Relaxed structures: BaEuNi4P4

Biaxial strain was applied to BaEuNi4P4 in the (100) plane. Positive strain is tensile. Indices refer to the conventional cell of the ordered crystal (C2/m). On the tetragonal axes of the simpler crystal in which Ba and Eu aren't told apart, (100) is of the type {001}. The atoms and the rest of the lattice relaxed, so that the only stress is the imposed one.

BaEuNi4P4 (C2/m), -1.2% biaxial strain in the (100) plane, spin-polarized, relaxed in PBEsol (VASP):
{"group": "C2/m", "cell": {"a": 11.882, "b": 3.816, "c": 7.653, "beta": 108.63}, "sites": [["Ba", "2a", 0, 0, 0], ["Eu", "2c", 0, 0, 0.5], ["Ni", "4i", 0.2478, 0, 0.3756], ["Ni", "4i", 0.2487, 0.5, 0.1272], ["P", "4i", 0.1472, 0.5, 0.3313], ["P", "4i", 0.1505, 0.5, 0.8193]]}

BaEuNi4P4 (C2/m), +1.2% biaxial strain in the (100) plane, spin-polarized, relaxed in PBEsol (VASP):
{"group": "C2/m", "cell": {"a": 11.483, "b": 3.909, "c": 7.839, "beta": 109.82}, "sites": [["Ba", "2a", 0, 0, 0], ["Eu", "2c", 0, 0, 0.5], ["Ni", "4i", 0.2489, 0, 0.3764], ["Ni", "4i", 0.2497, 0.5, 0.1297], ["P", "4i", 0.1479, 0.5, 0.3311], ["P", "4i", 0.1511, 0.5, 0.821]]}

BaEuNi4P4 (C2/m), +2.4% biaxial strain in the (100) plane, spin-polarized, relaxed in PBEsol (VASP):
{"group": "C2/m", "cell": {"a": 11.267, "b": 3.955, "c": 7.932, "beta": 110.46}, "sites": [["Ba", "2a", 0, 0, 0], ["Eu", "2c", 0, 0, 0.5], ["Ni", "4i", 0.2493, 0, 0.3757], ["Ni", "4i", 0.2497, 0, 0.8672], ["P", "4i", 0.1474, 0.5, 0.3318], ["P", "4i", 0.151, 0.5, 0.8221]]}

BaEuNi4P4 (C2/m), +2.4% biaxial strain in the (100) plane, other dimensions held, spin-polarized, relaxed in PBEsol (VASP):
{"group": "C2/m", "cell": {"a": 11.702, "b": 3.955, "c": 7.932, "beta": 109.65}, "sites": [["Ba", "2a", 0, 0, 0], ["Eu", "2c", 0, 0, 0.5], ["Ni", "4i", 0.2494, 0, 0.3762], ["Ni", "4i", 0.25, 0, 0.8697], ["P", "4i", 0.1517, 0.5, 0.3324], ["P", "4i", 0.1545, 0.5, 0.8238]]}
